Relaxed structures: InGaAs2

In InGaAs2, one In atom in 8 (site 1 of 2) was replaced by Ge or Sn. All runs used one cell of 32 atoms, in which the atoms and the lattice relaxed.

Ge substituting for In (site 1 of 2) in InGaAs2 (I-42m), 1 in 8, relaxed in r2SCAN:
32
Lattice="-5.8954 -5.8954 0 5.8831 -5.8831 0 -2.9415 2.9415 11.7194" pbc="T T T"
In -0.031 -8.83 0.015
In -2.947 -5.914 0.015
In 2.935 -5.865 0.015
In 0.018 -2.948 0.015
As -4.469 -4.469 1.577
As -1.427 -1.427 1.577
As -1.465 -7.348 1.661
As 1.452 -4.431 1.661
Ga -0.006 -5.889 3.033
Ga 0 0 2.978
In -2.948 -2.948 3.075
Ge 2.942 -2.942 3.052
As 4.453 -4.453 4.439
As 1.43 -1.43 4.439
As 1.381 -7.277 4.51
As -1.394 -4.502 4.51
Ga -0.031 -8.823 5.844
Ga -2.94 -5.914 5.844
Ga 2.927 -5.865 5.844
Ga 0.018 -2.956 5.844
As -1.56 -7.443 7.231
As -4.351 -4.351 7.18
As 1.548 -4.335 7.231
As -1.545 -1.545 7.18
In 0 0 8.638
In -0.006 -5.889 8.691
Ga -2.948 -2.948 8.672
Ga 2.942 -2.942 8.716
As 1.52 -1.52 10.138
As -1.52 1.52 10.138
As -1.551 -4.344 10.155
As -4.344 -1.551 10.155

Ge substituting for In (site 1 of 2) in InGaAs2 (I-42m), 1 in 8, relaxed in PBEsol:
32
Lattice="-5.8787 -5.8787 0 5.8737 -5.8737 0 -2.9369 2.9369 11.6801" pbc="T T T"
In -0.027 -8.813 0.015
In -2.939 -5.901 0.015
In 2.934 -5.851 0.015
In 0.022 -2.94 0.015
As -4.453 -4.453 1.568
As -1.426 -1.426 1.568
As -1.464 -7.337 1.654
As 1.459 -4.415 1.654
Ga -0.002 -5.876 3.022
Ga 0 0 2.962
In -2.939 -2.939 3.068
Ge 2.937 -2.937 3.05
As 4.444 -4.444 4.422
As 1.429 -1.429 4.422
As 1.383 -7.261 4.494
As -1.388 -4.491 4.494
Ga -0.028 -8.8 5.826
Ga -2.927 -5.901 5.826
Ga 2.922 -5.851 5.826
Ga 0.023 -2.952 5.826
As -1.55 -7.424 7.211
As -4.34 -4.34 7.15
As 1.545 -4.329 7.211
As -1.539 -1.539 7.15
Ga -2.939 -2.939 8.639
In 0 0 8.604
In -0.002 -5.876 8.672
Ga 2.937 -2.937 8.69
As -1.548 -4.33 10.125
As -4.33 -1.548 10.125
As 1.515 -1.515 10.101
As -1.515 1.515 10.101

Sn substituting for In (site 1 of 2) in InGaAs2 (I-42m), 1 in 8, relaxed in r2SCAN:
32
Lattice="-5.9175 -5.9175 0 5.9141 -5.9141 0 -2.9571 2.9571 11.7824" pbc="T T T"
As -1.406 -7.32 1.581
As -4.488 -4.488 1.59
As 1.403 -4.511 1.581
As -1.43 -1.43 1.59
Ga 0 0 2.996
Ga -0.002 -5.916 3.065
In -2.959 -2.959 3.088
Sn 2.957 -2.957 3.077
As 1.398 -7.316 4.535
As -1.402 -4.516 4.535
As 4.539 -4.539 4.54
As 1.376 -1.376 4.54
Ga -2.948 -5.911 5.905
Ga -0.006 -2.97 5.905
Ga -5.911 -2.948 5.905
Ga -2.97 -0.006 5.905
As -1.564 -7.478 7.258
As -4.357 -4.357 7.254
As 1.56 -4.354 7.258
As -1.561 -1.561 7.254
In -0.002 -5.916 8.703
Ga -2.959 -2.959 8.75
In 0 0 8.692
Ga 2.957 -2.957 8.752
As -1.538 -4.38 10.189
As -4.38 -1.538 10.189
As 1.532 -1.532 10.184
As -1.532 1.532 10.184
In -2.951 -5.928 11.769
In -5.928 -2.951 11.769
In 0.011 -2.966 11.769
In -2.966 0.011 11.769

Sn substituting for In (site 1 of 2) in InGaAs2 (I-42m), 1 in 8, relaxed in PBEsol:
32
Lattice="-5.9049 -5.9049 0 5.8998 -5.8998 0 -2.9499 2.9499 11.741" pbc="T T T"
As -1.407 -7.307 1.574
As -4.475 -4.475 1.583
As 1.402 -4.498 1.574
As -1.43 -1.43 1.583
Ga 0 0 2.977
Ga -0.003 -5.902 3.055
In -2.952 -2.952 3.08
Sn 2.95 -2.95 3.07
As 1.394 -7.299 4.519
As -1.4 -4.505 4.519
As 4.527 -4.527 4.526
As 1.372 -1.372 4.526
Ga 0 -8.838 5.884
Ga -2.938 -5.9 5.884
Ga 2.933 -5.905 5.884
Ga -0.005 -2.967 5.884
As -1.56 -7.46 7.238
As -4.348 -4.348 7.224
As 1.555 -4.344 7.238
As -1.557 -1.557 7.224
In -0.003 -5.902 8.679
Ga -2.952 -2.952 8.717
Ga 2.95 -2.95 8.726
In 0 0 8.656
As 1.525 -1.525 10.147
As -1.525 1.525 10.147
As -1.536 -4.368 10.157
As -4.368 -1.536 10.157
In -2.947 -5.918 11.727
In 0.013 -2.958 11.727
In -5.918 -2.947 11.727
In -2.958 0.013 11.727
